Relaxed structures: Pt2SSe3

The amount of I in Pt2SSe3 was varied, by putting it in place of one Se atom (site 3 of 3) in cells of 24 and 12 atoms. In each cell the atoms and the lattice relaxed.

I substituting for Se (site 3 of 3) in Pt2SSe3 (P3m1), 8.33% I, relaxed in PBE+D3(BJ) (GPAW):
{"group": "P3m1", "cell": {"a": 7.491, "c": 9.658}, "sites": [["I", "1a", 0, 0, 0.843], ["Pt", "1c", "2/3", "1/3", 0.0006], ["Pt", "1c", "2/3", "1/3", 0.5014], ["Pt", "3d", 0.167, 0.3339, 0.505], ["Pt", "3d", 0.1702, 0.3404, 0.004], ["S", "1b", "1/3", "2/3", 0.6256], ["S", "3d", 0.3386, 0.1693, 0.6227], ["Se", "1a", 0, 0, 0.3726], ["Se", "1b", "1/3", "2/3", 0.1405], ["Se", "3d", 0.0009, 0.5005, 0.8661], ["Se", "3d", 0.0022, 0.5011, 0.371], ["Se", "3d", 0.3345, 0.1673, 0.1367]]}

I substituting for Se (site 3 of 3) in Pt2SSe3 (P3m1), 16.7% I, relaxed in PBE+D3(BJ) (GPAW):
12
Lattice="3.7459 0 0 -1.873 3.244 0 0 0 19.837" pbc="T T T"
Se 0 2.163 1.149
Se 1.873 1.081 3.422
Pt 0 0 4.693
S 0 2.163 5.85
I 1.873 1.081 8.586
Pt 0 0 10.335
Se 0 2.163 11.61
Se 1.873 1.081 13.825
Pt 0 0 15.112
S 0 2.163 16.258
Se 1.873 1.081 18.403
Pt 0 0 19.698
